Relaxed structures: ScNbSi

Shear strain was applied to ScNbSi between [001] and [010]. The strain is the decrease of the right angle between them, in hundredths of a radian. Indices refer to the conventional cell of the ordered crystal (Fmmm). On the tetragonal axes of the simpler crystal in which Sc and Nb aren't told apart, [001] is of the type <110> and [010] is of the type <110>. Only the atoms relaxed in the strained cells.

ScNbSi (Fmmm), +0.75% shear strain between [001] and [010], relaxed in r2SCAN (VASP):
{"group": "C2/m", "cell": {"a": 8.806, "b": 5.16, "c": 6.385, "beta": 133.16}, "sites": [["Nb", "4i", 0.1547, 0, 0.3087], ["Sc", "4i", 0.1624, 0.5, 0.001], ["Si", "4h", 0, 0.2501, 0.5]]}

ScNbSi (Fmmm), +0.75% shear strain between [001] and [010], relaxed in PBEsol (GPAW):
{"group": "C2/m", "cell": {"a": 8.749, "b": 5.128, "c": 6.319, "beta": 133.38}, "sites": [["Nb", "4i", 0.1537, 0, 0.3068], ["Sc", "4i", 0.1617, 0.5, 0.001], ["Si", "4h", 0, 0.2501, 0.5]]}

ScNbSi (Fmmm), +1.5% shear strain between [001] and [010], relaxed in r2SCAN (VASP):
{"group": "C2/m", "cell": {"a": 8.806, "b": 5.16, "c": 6.361, "beta": 132.94}, "sites": [["Nb", "4i", 0.155, 0, 0.3087], ["Sc", "4i", 0.1629, 0.5, 0.0019], ["Si", "4h", 0, 0.2501, 0.5]]}

ScNbSi (Fmmm), +1.5% shear strain between [001] and [010], relaxed in PBEsol (GPAW):
{"group": "C2/m", "cell": {"a": 8.749, "b": 5.128, "c": 6.295, "beta": 133.15}, "sites": [["Nb", "4i", 0.154, 0, 0.3067], ["Sc", "4i", 0.1622, 0.5, 0.002], ["Si", "4h", 0, 0.2502, 0.5]]}

ScNbSi (Fmmm), +2.25% shear strain between [001] and [010], relaxed in r2SCAN (VASP):
{"group": "C2/m", "cell": {"a": 8.806, "b": 5.16, "c": 6.337, "beta": 132.71}, "sites": [["Nb", "4i", 0.1553, 0, 0.3087], ["Sc", "4i", 0.1633, 0.5, 0.0029], ["Si", "4h", 0, 0.2502, 0.5]]}

ScNbSi (Fmmm), +2.25% shear strain between [001] and [010], relaxed in PBEsol (GPAW):
{"group": "C2/m", "cell": {"a": 8.749, "b": 5.128, "c": 6.271, "beta": 132.93}, "sites": [["Nb", "4i", 0.1544, 0, 0.3067], ["Sc", "4i", 0.1627, 0.5, 0.0031], ["Si", "4h", 0, 0.2503, 0.5]]}
